Relaxed structures: W2C

One point defect at a time was put into W2C: C vacancy; C interstitial; W interstitial. The perfect cell has 24 atoms. Its lattice was held, and the atoms relaxed.

A neutral C vacancy in W2C (Pbcn), 24-atom cell, relaxed in PBEsol:
23
Lattice="-4.7089 0 -5.183 4.7089 0 -5.183 4.7089 -6.0476 0" pbc="T T T"
W 3.561 -5.31 -8.204
W 3.522 -2.266 -8.193
W 1.2 -3.763 -7.35
W 1.158 -0.697 -7.318
C 2.354 -5.302 -6.479
C -0.013 -2.288 -6.484
C 4.722 -2.288 -6.474
W -1.234 -3.811 -5.624
W 3.509 -3.763 -5.608
W -1.152 -0.743 -5.601
W 3.551 -0.697 -5.639
W 1.148 -5.31 -4.754
W 5.865 -5.308 -4.824
W 1.187 -2.266 -4.764
W 5.91 -2.282 -4.754
C 0 -3.77 -3.887
C 4.709 -3.789 -3.887
C -2.351 -0.732 -3.867
C 2.351 -0.732 -3.908
W 3.553 -5.308 -2.951
W 3.508 -2.282 -3.02
W 1.234 -3.811 -2.151
W 1.152 -0.743 -2.173

A neutral C interstitial in W2C (Pbcn), 24-atom cell, relaxed in PBEsol:
25
Lattice="-4.7089 0 -5.183 4.7089 0 -5.183 4.7089 -6.0476 0" pbc="T T T"
W 3.567 -5.311 -8.197
W 3.548 -2.267 -8.202
W 1.154 -3.76 -7.333
W 1.095 -0.751 -7.338
C 2.354 -5.278 -6.479
C 7.063 -5.334 -6.479
C -0.15 -2.283 -6.472
C 2.354 -2.253 -6.479
C 4.859 -2.283 -6.486
W -1.241 -3.791 -5.569
W 3.555 -3.76 -5.624
W 3.614 -0.751 -5.619
W -1.166 -0.704 -5.578
W 1.142 -5.311 -4.761
W 1.161 -2.267 -4.755
W 5.884 -5.292 -4.725
W 5.951 -2.294 -4.731
C 0 -3.772 -3.887
C 4.709 -3.777 -3.887
C -2.378 -0.745 -3.867
C 2.378 -0.745 -3.907
W 3.534 -5.292 -3.049
W 3.467 -2.294 -3.043
W 1.241 -3.791 -2.205
W 1.166 -0.704 -2.196

A neutral W interstitial in W2C (Pbcn), 24-atom cell, relaxed in PBEsol:
25
Lattice="-4.7089 0 -5.183 4.7089 0 -5.183 4.7089 -6.0476 0" pbc="T T T"
W 3.246 -2.373 -8.221
W 3.442 -5.247 -8.127
W 0.889 -0.608 -7.631
W 1.113 -3.905 -7.353
C 7.064 -5.534 -6.455
C 2.269 -5.361 -6.455
C 0.12 -2.25 -6.448
C 4.482 -2.21 -6.356
W 2.325 -1.912 -5.916
W 3.692 -4.055 -5.655
W -1.248 -3.75 -5.659
W -1.28 -0.864 -5.655
W 4.045 -0.308 -5.263
W 5.88 -2.405 -4.755
W 5.923 -5.371 -4.732
W 1.349 -4.944 -4.662
W 0.695 -2.055 -4.246
C -2.445 -0.725 -3.956
C 4.656 -3.886 -3.857
C 2.404 -0.833 -3.899
C -0.151 -3.813 -3.792
W 3.529 -5.413 -2.96
W 3.457 -2.366 -3.012
W 1.161 -3.83 -2.066
W 1.094 -0.83 -2.023
